Computed properties of Tl2ZrBr5I (I4mm)

This crystal was built from Cs2ZrBr5I (I4mm) by replacing Cs by Tl.

How was it computed?
Structure relaxed by HSE06 in our DFT code. Also run on that structure: G0W0@PBE (ABINIT).

Computing times, on virtual CPUs of a shared AMD EPYC server
Method | k-points | One run
HSE06 (our DFT code) | 4×4×4 | 1.8 min on 2 CPUs
r2SCAN (our DFT code) | 4×4×4 | 55 s on 1 CPU
r2SCAN+rVV10 (VASP) | 4×4×4 | not given
TASK (GPAW) | 4×4×4 | not given
DD-RSH-CAM (VASP) | 2×2×2 | not given
G0W0@PBE (ABINIT) | 2×2×2 | not given
evGW@r2SCAN (VASP) | 2×2×2 | not given
G0W0+BSE (VASP) | 4×4×4 | not given
One run is the wall time to compute the 9-atom cell from scratch, at fixed geometry with those k-points, plus any analysis of its bands, orbitals and charges, which differs between methods. One run of DD-RSH-CAM (VASP) leaves out the run for its permittivity. The time of a method with +BSE in its name includes its semilocal bands and screening, but not the run whose gap it borrows.

The G0W0@PBE gap is rough, as its k-mesh is coarse. Spin-orbit coupling is left out of the properties listed below, though the crystal holds I and Tl. The formation energy's elemental references include the Br2 molecule and the I2 molecule.

Where are the atoms?
The crystal is tetragonal (I4mm). Its primitive cell in JSON:
{"lattice_angstrom": [[-3.7851, -5.9707, -3.7851], [3.7851, -5.9707, 3.7851], [-3.7851, 5.9707, 3.7851]], "species": ["Br", "Br", "Br", "Br", "Br", "Zr", "I", "Tl", "Tl"], "fractional": [[0.9585, 0.9585, 0.0], [0.9756, 0.4866, 0.0], [0.9756, 0.9756, 0.4891], [0.4866, 0.9756, 0.0], [0.4866, 0.4866, 0.5109], [0.7405, 0.7405, 0.0], [0.4961, 0.4961, 0.0], [0.5546, 0.0546, 0.5], [0.0546, 0.5546, 0.5]]}

What is known of its stability?
At 0 K, HSE06 finds a vibration that is very soft or unstable.

What does the calculation predict?
Property | HSE06 | G0W0@PBE
Band gap (eV) | 3.25 | 3.97
Formation energy (eV/atom) | −1.327 | n/a
Volume per atom (Å³) | 38.02 | n/a

In HSE06 the gap is indirect. evGW@r2SCAN tends to overestimate gaps. The self-consistent evGW@r2SCAN in the program VASP gives a band gap of 4.99 eV. PBEsol in our DFT code disagrees on the volume per atom, giving 33.86 Å³. Local-orbital LDA in the program PySCF disagrees on the band gap, giving 2.11 eV. Excitons were added by the Bethe-Salpeter equation (G0W0+BSE, in VASP), on r2SCAN bands moved rigidly to the gap of G0W0@PBE. In tests, such excitons' binding energies lay 10 to 90% above those of published calculations. The ions are held still. In a polar crystal their screening weakens the real binding, at times severalfold if it is well under 1 eV. The equation's k-mesh and limited bands can put its refractive index 5% off, or 10% near the absorption edge. Too narrow a borrowed gap puts the excitons too low by as much, and an index too high. In G0W0+BSE, the lowest direct exciton's binding energy is 1.09 eV, the lowest bright exciton's energy is 3.13 eV and the mean refractive index at 589 nm is 2.15. The binding energy counts from the smallest direct gap, and that exciton is dark or weak.